Relaxed structures: Ge3Bi2Te6

Biaxial strain was applied to Ge3Bi2Te6 in the (0001) plane. Positive strain is tensile. The atoms and the rest of the lattice relaxed, so that the only stress is the imposed one.

Ge3Bi2Te6 (R3m), relaxed in rev-vdW-DF2 (VASP):
{"group": "R3m", "cell": {"a": 4.278, "c": 63.889}, "sites": [["Bi", "3a", 0, 0, 0.0035], ["Bi", "3a", 0, 0, 0.2706], ["Ge", "3a", 0, 0, 0.4548], ["Ge", "3a", 0, 0, 0.5419], ["Ge", "3a", 0, 0, 0.7319], ["Te", "3a", 0, 0, 0.0876], ["Te", "3a", 0, 0, 0.1866], ["Te", "3a", 0, 0, 0.3656], ["Te", "3a", 0, 0, 0.6374], ["Te", "3a", 0, 0, 0.8101], ["Te", "3a", 0, 0, 0.9089]]}

Ge3Bi2Te6 (R3m), -1.6% biaxial strain in the (0001) plane, relaxed in rev-vdW-DF2 (VASP):
{"group": "R3m", "cell": {"a": 4.209, "c": 65.084}, "sites": [["Bi", "3a", 0, 0, 0.0035], ["Bi", "3a", 0, 0, 0.2707], ["Ge", "3a", 0, 0, 0.4546], ["Ge", "3a", 0, 0, 0.5421], ["Ge", "3a", 0, 0, 0.7318], ["Te", "3a", 0, 0, 0.0875], ["Te", "3a", 0, 0, 0.1868], ["Te", "3a", 0, 0, 0.3658], ["Te", "3a", 0, 0, 0.6374], ["Te", "3a", 0, 0, 0.8099], ["Te", "3a", 0, 0, 0.9088]]}

Ge3Bi2Te6 (R3m), -0.8% biaxial strain in the (0001) plane, relaxed in rev-vdW-DF2 (VASP):
{"group": "R3m", "cell": {"a": 4.243, "c": 64.484}, "sites": [["Bi", "3a", 0, 0, 0.7293], ["Bi", "3a", 0, 0, 0.9965], ["Ge", "3a", 0, 0, 0.2681], ["Ge", "3a", 0, 0, 0.458], ["Ge", "3a", 0, 0, 0.5453], ["Te", "3a", 0, 0, 0.0911], ["Te", "3a", 0, 0, 0.19], ["Te", "3a", 0, 0, 0.3626], ["Te", "3a", 0, 0, 0.6344], ["Te", "3a", 0, 0, 0.8133], ["Te", "3a", 0, 0, 0.9124]]}

Ge3Bi2Te6 (R3m), +0.8% biaxial strain in the (0001) plane, relaxed in rev-vdW-DF2 (VASP):
{"group": "R3m", "cell": {"a": 4.312, "c": 63.384}, "sites": [["Bi", "3a", 0, 0, 0.7295], ["Bi", "3a", 0, 0, 0.9966], ["Ge", "3a", 0, 0, 0.268], ["Ge", "3a", 0, 0, 0.4582], ["Ge", "3a", 0, 0, 0.545], ["Te", "3a", 0, 0, 0.0911], ["Te", "3a", 0, 0, 0.1897], ["Te", "3a", 0, 0, 0.3626], ["Te", "3a", 0, 0, 0.6345], ["Te", "3a", 0, 0, 0.8135], ["Te", "3a", 0, 0, 0.9124]]}

Ge3Bi2Te6 (R3m), +1.6% biaxial strain in the (0001) plane, relaxed in rev-vdW-DF2 (VASP):
{"group": "R3m", "cell": {"a": 4.346, "c": 62.875}, "sites": [["Bi", "3a", 0, 0, 0.0034], ["Bi", "3a", 0, 0, 0.2705], ["Ge", "3a", 0, 0, 0.4552], ["Ge", "3a", 0, 0, 0.5417], ["Ge", "3a", 0, 0, 0.7321], ["Te", "3a", 0, 0, 0.0876], ["Te", "3a", 0, 0, 0.1865], ["Te", "3a", 0, 0, 0.3654], ["Te", "3a", 0, 0, 0.6373], ["Te", "3a", 0, 0, 0.8104], ["Te", "3a", 0, 0, 0.9089]]}

Ge3Bi2Te6 (R3m), +1.6% biaxial strain in the (0001) plane, other dimensions held, relaxed in rev-vdW-DF2 (VASP):
{"group": "R3m", "cell": {"a": 4.346, "c": 63.915}, "sites": [["Bi", "3a", 0, 0, 0.0032], ["Bi", "3a", 0, 0, 0.2709], ["Ge", "3a", 0, 0, 0.455], ["Ge", "3a", 0, 0, 0.5421], ["Ge", "3a", 0, 0, 0.7319], ["Te", "3a", 0, 0, 0.0871], ["Te", "3a", 0, 0, 0.1871], ["Te", "3a", 0, 0, 0.3648], ["Te", "3a", 0, 0, 0.6374], ["Te", "3a", 0, 0, 0.8099], ["Te", "3a", 0, 0, 0.9097]]}
